Relaxed structures: Ti2SbTe2

One point defect at a time was put into Ti2SbTe2: Te vacancy; Sb interstitial; Te interstitial. The perfect cell has 35 atoms. Its lattice was held, and the atoms relaxed.

Ti2SbTe2 (R-3m), relaxed in rVV10:
{"group": "R-3m", "cell": {"a": 3.903, "c": 29.567}, "sites": [["Sb", "3a", 0, 0, 0], ["Te", "6c", 0, 0, 0.2202], ["Ti", "6c", 0, 0, 0.3898]]}

A neutral Te vacancy in Ti2SbTe2 (R-3m), 35-atom cell, relaxed in r2SCAN+D3(BJ):
{"group": "R3", "cell": {"a": 10.162, "c": 29.278}, "sites": [["Sb", "3a", 0, 0, 0.5724], ["Sb", "9b", 0.0451, 0.227, 0.2409], ["Sb", "9b", 0.1557, 0.7231, 0.569], ["Te", "3a", 0, 0, 0.7943], ["Te", "9b", 0.0471, 0.2347, 0.4597], ["Te", "9b", 0.0539, 0.2433, 0.0186], ["Te", "9b", 0.1405, 0.7106, 0.7906], ["Te", "9b", 0.1414, 0.7111, 0.3512], ["Ti", "3a", 0, 0, 0.1796], ["Ti", "3a", 0, 0, 0.963], ["Ti", "9b", 0.0404, 0.2395, 0.6278], ["Ti", "9b", 0.0534, 0.2508, 0.8475], ["Ti", "9b", 0.1155, 0.7189, 0.9576], ["Ti", "9b", 0.1435, 0.7199, 0.1835]]}

A neutral Te vacancy in Ti2SbTe2 (R-3m), 35-atom cell, relaxed in rVV10:
{"group": "R3", "cell": {"a": 10.327, "c": 29.567}, "sites": [["Sb", "3a", 0, 0, 0.8561], ["Sb", "9b", 0.0569, 0.8229, 0.5265], ["Sb", "9b", 0.1519, 0.4402, 0.854], ["Te", "3a", 0, 0, 0.6345], ["Te", "9b", 0.0433, 0.8069, 0.305], ["Te", "9b", 0.0449, 0.8084, 0.7435], ["Te", "9b", 0.1438, 0.4234, 0.0761], ["Te", "9b", 0.146, 0.4319, 0.6361], ["Ti", "3a", 0, 0, 0.2493], ["Ti", "3a", 0, 0, 0.4652], ["Ti", "9b", 0.0529, 0.7805, 0.1372], ["Ti", "9b", 0.0541, 0.8113, 0.9119], ["Ti", "9b", 0.1347, 0.4274, 0.4672], ["Ti", "9b", 0.1352, 0.4144, 0.2482]]}

A neutral Sb interstitial in Ti2SbTe2 (R-3m), 35-atom cell, relaxed in r2SCAN+D3(BJ):
{"group": "R-3", "cell": {"a": 10.162, "c": 29.278}, "sites": [["Sb", "3a", 0, 0, 0], ["Sb", "3b", 0, 0, 0.5], ["Sb", "18f", 0.0409, 0.2417, 0.1666], ["Te", "6c", 0, 0, 0.2802], ["Te", "18f", 0.0501, 0.2379, 0.3871], ["Te", "18f", 0.0523, 0.2529, 0.9406], ["Ti", "6c", 0, 0, 0.1156], ["Ti", "18f", 0.0325, 0.2251, 0.7786], ["Ti", "18f", 0.0508, 0.2305, 0.5548]]}

A neutral Sb interstitial in Ti2SbTe2 (R-3m), 35-atom cell, relaxed in rVV10:
{"group": "R-3", "cell": {"a": 10.327, "c": 29.567}, "sites": [["Sb", "3a", 0, 0, 0], ["Sb", "3b", 0, 0, 0.5], ["Sb", "18f", 0.0399, 0.7982, 0.6664], ["Te", "6c", 0, 0, 0.2191], ["Te", "18f", 0.0499, 0.8121, 0.8864], ["Te", "18f", 0.0529, 0.7981, 0.4406], ["Ti", "6c", 0, 0, 0.3846], ["Ti", "18f", 0.0301, 0.8069, 0.2784], ["Ti", "18f", 0.0508, 0.8214, 0.055]]}

A neutral Te interstitial in Ti2SbTe2 (R-3m), 35-atom cell, relaxed in r2SCAN+D3(BJ):
36
Lattice="1.9205 9.979 0 -7.6819 6.6527 0 3.8409 4.4351 9.7592" pbc="T T T"
Sb -5.582 16.513 0.153
Ti -5.732 12.09 1.431
Ti 0.123 2.288 1.522
Ti -3.677 9.119 1.487
Ti -1.893 12.298 1.466
Ti 0.006 8.645 1.564
Ti -2.27 5.486 1.669
Sb -3.114 15.46 2.094
Te -0.054 4.442 3.111
Ti 2.237 9.811 3.106
Te -0.045 11.05 3.116
Te -1.965 7.75 3.211
Te -3.745 11.211 3.162
Te 1.648 7.317 3.346
Te -5.512 8.296 3.348
Te -1.527 14.013 3.715
Te 2.168 3.476 6.246
Te 2.046 9.994 6.2
Te -1.859 9.99 6.313
Te -3.783 13.307 6.316
Te 0.129 6.616 6.387
Te -1.788 16.65 6.372
Te 0.099 13.295 6.525
Ti 2.321 12.322 7.806
Ti 0.052 8.806 7.906
Ti 3.944 8.852 7.934
Ti -2.056 12.135 8.022
Ti -1.838 18.894 8.015
Ti 2.117 5.563 8.096
Ti 0.123 15.593 8.053
Te 0.277 11.261 9.336
Sb 1.996 7.842 9.642
Sb 3.796 10.971 9.635
Sb -1.817 14.381 9.561
Sb 2.112 14.441 9.63
Sb 0.018 17.896 9.688

A neutral Te interstitial in Ti2SbTe2 (R-3m), 35-atom cell, relaxed in rVV10:
36
Lattice="1.9516 10.1406 0 -7.8062 6.7604 0 3.9031 4.5069 9.8557" pbc="T T T"
Sb -5.689 16.784 0.153
Ti 0.124 2.332 1.536
Ti -3.735 9.269 1.513
Ti -5.813 12.27 1.454
Ti -1.935 12.513 1.483
Ti 0.001 8.77 1.586
Ti -2.311 5.581 1.682
Sb -3.169 15.735 2.121
Te -0.058 4.51 3.152
Ti 2.258 9.975 3.162
Te -0.053 11.226 3.151
Te -3.797 11.391 3.213
Te -1.995 7.87 3.257
Te 1.687 7.437 3.385
Te -5.612 8.431 3.393
Te -1.542 14.248 3.764
Te 2.196 3.538 6.289
Te 2.079 10.158 6.268
Te 0.127 6.721 6.43
Te -1.885 10.149 6.356
Te -3.845 13.526 6.363
Te -1.816 16.923 6.427
Te 0.116 13.502 6.587
Ti 2.386 12.536 7.902
Ti 0.043 8.927 7.983
Ti 4.017 8.993 8.006
Ti -2.108 12.32 8.089
Ti 0.128 15.837 8.122
Ti -1.87 19.216 8.08
Ti 2.149 5.656 8.165
Te 0.284 11.446 9.406
Sb 2.029 7.968 9.736
Sb 3.873 11.138 9.737
Sb -1.84 14.6 9.65
Sb 2.151 14.687 9.737
Sb 0.004 18.175 9.777
